Relaxed structures: TaSn2Pt2Se10

In TaSn2Pt2Se10, every Se atom was replaced by S or Te. Each began in the structure of TaSn2Pt2Se10, and the atoms and the lattice relaxed within its symmetry.

TaSn2Pt2Se10 (C2/m), unstable to distortion according to a learned potential, relaxed in rev-vdW-DF2 (VASP):
{"group": "C2/m", "cell": {"a": 32.285, "b": 3.772, "c": 5.788, "beta": 90.7}, "sites": [["Pt", "4i", 0.0964, 0, 0.0125], ["Se", "4i", 0.0319, 0, 0.7385], ["Se", "4i", 0.0654, 0.5, 0.2594], ["Se", "4i", 0.1261, 0.5, 0.7756], ["Se", "4i", 0.1581, 0, 0.2838], ["Se", "4i", 0.2295, 0, 0.7267], ["Sn", "4i", 0.1984, 0.5, 0.0247], ["Ta", "2b", 0, 0.5, 0]]}

TaSn2Pt2S10 (C2/m), unstable to distortion according to a learned potential, relaxed in rev-vdW-DF2 (VASP):
{"group": "C2/m", "cell": {"a": 30.785, "b": 3.606, "c": 5.602, "beta": 90.35}, "sites": [["Pt", "4i", 0.0968, 0, 0.009], ["S", "4i", 0.0323, 0, 0.7474], ["S", "4i", 0.0657, 0.5, 0.2488], ["S", "4i", 0.1264, 0.5, 0.7791], ["S", "4i", 0.1587, 0, 0.2655], ["S", "4i", 0.231, 0, 0.737], ["Sn", "4i", 0.1983, 0.5, 0.0166], ["Ta", "2b", 0, 0.5, 0]]}

TaSn2Pt2Te10 (C2/m), unstable to distortion according to a learned potential, relaxed in rev-vdW-DF2 (VASP):
{"group": "C2/m", "cell": {"a": 35.809, "b": 4.054, "c": 5.822, "beta": 91.89}, "sites": [["Pt", "4i", 0.0964, 0, 0.0224], ["Sn", "4i", 0.1986, 0.5, 0.0306], ["Ta", "2b", 0, 0.5, 0], ["Te", "4i", 0.031, 0, 0.7266], ["Te", "4i", 0.0658, 0.5, 0.2673], ["Te", "4i", 0.1244, 0.5, 0.7742], ["Te", "4i", 0.1572, 0, 0.3222], ["Te", "4i", 0.227, 0, 0.694]]}

TaSn2Pt2S10 (C2/m), held on the lattice of TaSn2Pt2Se10, relaxed in r2SCAN+D3(BJ) (VASP):
{"group": "C2/m", "cell": {"a": 32.043, "b": 3.743, "c": 5.947, "beta": 90.46}, "sites": [["Pt", "4i", 0.0987, 0, 0.9978], ["S", "4i", 0.0327, 0, 0.777], ["S", "4i", 0.0665, 0.5, 0.2104], ["S", "4i", 0.1267, 0.5, 0.7919], ["S", "4i", 0.1598, 0, 0.2254], ["S", "4i", 0.2329, 0, 0.7594], ["Sn", "4i", 0.1985, 0.5, 0.0024], ["Ta", "2b", 0, 0.5, 0]]}

TaSn2Pt2S10 (C2/m), held on the lattice of TaSn2Pt2Se10, relaxed in rev-vdW-DF2 (VASP):
{"group": "C2/m", "cell": {"a": 32.286, "b": 3.772, "c": 5.788, "beta": 90.7}, "sites": [["Pt", "4i", 0.0982, 0, 0.9993], ["S", "4i", 0.0322, 0, 0.7694], ["S", "4i", 0.0662, 0.5, 0.2184], ["S", "4i", 0.1257, 0.5, 0.7867], ["S", "4i", 0.1589, 0, 0.2365], ["S", "4i", 0.2323, 0, 0.7505], ["Sn", "4i", 0.1982, 0.5, 0.0046], ["Ta", "2b", 0, 0.5, 0]]}
